Relaxed structures: Hf4C2AsS

In Hf4C2AsS, one As atom in 4 was replaced by Si, Sb or Bi. All runs used one cell of 32 atoms, in which the atoms and the lattice relaxed.

Hf4C2AsS (P-6m2), relaxed in HSE06:
{"group": "P-6m2", "cell": {"a": 3.399, "c": 12.227}, "sites": [["As", "1a", 0, 0, 0], ["C", "2i", "2/3", "1/3", 0.2549], ["Hf", "2g", 0, 0, 0.3525], ["Hf", "2h", "1/3", "2/3", 0.1539], ["S", "1d", "1/3", "2/3", 0.5]]}

Si substituting for As in Hf4C2AsS (P-6m2), 1 in 4, relaxed in r2SCAN:
{"group": "P-6m2", "cell": {"a": 6.769, "c": 12.335}, "sites": [["As", "3j", 0.5003, 0.0007, 0], ["C", "2h", "1/3", "2/3", 0.2563], ["C", "6n", 0.333, 0.1665, 0.2565], ["Hf", "2g", 0, 0, 0.3535], ["Hf", "2i", "2/3", "1/3", 0.1548], ["Hf", "6n", 0.1673, 0.3346, 0.1566], ["Hf", "6n", 0.5003, 0.0006, 0.3535], ["S", "1f", "2/3", "1/3", 0.5], ["S", "3k", 0.1667, 0.3334, 0.5], ["Si", "1a", 0, 0, 0]]}

Si substituting for As in Hf4C2AsS (P-6m2), 1 in 4, relaxed in PBEsol:
{"group": "P-6m2", "cell": {"a": 6.684, "c": 12.341}, "sites": [["As", "3j", 0.0003, 0.5001, 0], ["C", "2h", "1/3", "2/3", 0.257], ["C", "6n", 0.3334, 0.1667, 0.2569], ["Hf", "2g", 0, 0, 0.3551], ["Hf", "2i", "2/3", "1/3", 0.1565], ["Hf", "6n", 0.1673, 0.3346, 0.158], ["Hf", "6n", 0.5002, 0.0004, 0.3552], ["S", "1f", "2/3", "1/3", 0.5], ["S", "3k", 0.1666, 0.3332, 0.5], ["Si", "1a", 0, 0, 0]]}

Si substituting for As in Hf4C2AsS (P-6m2), 1 in 4, relaxed in HSE06:
{"group": "P-6m2", "cell": {"a": 6.75, "c": 12.37}, "sites": [["As", "3j", 0.5003, 0.0006, 0], ["C", "2h", "1/3", "2/3", 0.2566], ["C", "6n", 0.3331, 0.1665, 0.2566], ["Hf", "2g", 0, 0, 0.3537], ["Hf", "2i", "2/3", "1/3", 0.1552], ["Hf", "6n", 0.1676, 0.3352, 0.1573], ["Hf", "6n", 0.5003, 0.0006, 0.3538], ["S", "1f", "2/3", "1/3", 0.5], ["S", "3k", 0.1667, 0.3333, 0.5], ["Si", "1a", 0, 0, 0]]}

Sb substituting for As in Hf4C2AsS (P-6m2), 1 in 4, relaxed in r2SCAN:
{"group": "P-6m2", "cell": {"a": 6.804, "c": 12.388}, "sites": [["As", "3j", 0.0013, 0.5006, 0], ["C", "2h", "1/3", "2/3", 0.2602], ["C", "6n", 0.3334, 0.1667, 0.2578], ["Hf", "2g", 0, 0, 0.3537], ["Hf", "2i", "2/3", "1/3", 0.1554], ["Hf", "6n", 0.1705, 0.3411, 0.1607], ["Hf", "6n", 0.5009, 0.0019, 0.3545], ["S", "1f", "2/3", "1/3", 0.5], ["S", "3k", 0.1665, 0.333, 0.5], ["Sb", "1a", 0, 0, 0]]}

Sb substituting for As in Hf4C2AsS (P-6m2), 1 in 4, relaxed in PBEsol:
{"group": "P-6m2", "cell": {"a": 6.721, "c": 12.384}, "sites": [["As", "3j", 0.002, 0.501, 0], ["C", "2h", "1/3", "2/3", 0.261], ["C", "6n", 0.3336, 0.1668, 0.2582], ["Hf", "2g", 0, 0, 0.3553], ["Hf", "2i", "2/3", "1/3", 0.1566], ["Hf", "6n", 0.1704, 0.3408, 0.1619], ["Hf", "6n", 0.501, 0.0019, 0.3562], ["S", "1f", "2/3", "1/3", 0.5], ["S", "3k", 0.1665, 0.3329, 0.5], ["Sb", "1a", 0, 0, 0]]}

Sb substituting for As in Hf4C2AsS (P-6m2), 1 in 4, relaxed in HSE06:
{"group": "P-6m2", "cell": {"a": 6.787, "c": 12.413}, "sites": [["As", "3j", 0.0014, 0.5007, 0], ["C", "2h", "1/3", "2/3", 0.2603], ["C", "6n", 0.3334, 0.1667, 0.2579], ["Hf", "2g", 0, 0, 0.3539], ["Hf", "2i", "2/3", "1/3", 0.1556], ["Hf", "6n", 0.1704, 0.3409, 0.161], ["Hf", "6n", 0.5009, 0.0018, 0.3547], ["S", "1f", "2/3", "1/3", 0.5], ["S", "3k", 0.1665, 0.333, 0.5], ["Sb", "1a", 0, 0, 0]]}

Bi substituting for As in Hf4C2AsS (P-6m2), 1 in 4, relaxed in r2SCAN:
{"group": "P-6m2", "cell": {"a": 6.806, "c": 12.442}, "sites": [["As", "3j", 0.0022, 0.5011, 0], ["Bi", "1a", 0, 0, 0], ["C", "2h", "1/3", "2/3", 0.2621], ["C", "6n", 0.3334, 0.1667, 0.2586], ["Hf", "2g", 0, 0, 0.354], ["Hf", "2i", "2/3", "1/3", 0.1558], ["Hf", "6n", 0.1719, 0.3439, 0.1632], ["Hf", "6n", 0.5013, 0.0025, 0.3553], ["S", "1f", "2/3", "1/3", 0.5], ["S", "3k", 0.1664, 0.3328, 0.5]]}

Bi substituting for As in Hf4C2AsS (P-6m2), 1 in 4, relaxed in PBEsol:
{"group": "P-6m2", "cell": {"a": 6.724, "c": 12.435}, "sites": [["As", "3j", 0.0032, 0.5016, 0], ["Bi", "1a", 0, 0, 0], ["C", "2h", "1/3", "2/3", 0.2628], ["C", "6n", 0.3338, 0.1669, 0.259], ["Hf", "2g", 0, 0, 0.3556], ["Hf", "2i", "2/3", "1/3", 0.1569], ["Hf", "6n", 0.1717, 0.3434, 0.1643], ["Hf", "6n", 0.5013, 0.0026, 0.357], ["S", "1f", "2/3", "1/3", 0.5], ["S", "3k", 0.1664, 0.3327, 0.5]]}

Bi substituting for As in Hf4C2AsS (P-6m2), 1 in 4, relaxed in HSE06:
{"group": "P-6m2", "cell": {"a": 6.789, "c": 12.466}, "sites": [["As", "3j", 0.0024, 0.5012, 0], ["Bi", "1a", 0, 0, 0], ["C", "2h", "1/3", "2/3", 0.2622], ["C", "6n", 0.3335, 0.1667, 0.2587], ["Hf", "2g", 0, 0, 0.3541], ["Hf", "2i", "2/3", "1/3", 0.156], ["Hf", "6n", 0.1718, 0.3436, 0.1635], ["Hf", "6n", 0.5012, 0.0025, 0.3555], ["S", "1f", "2/3", "1/3", 0.5], ["S", "3k", 0.1664, 0.3328, 0.5]]}
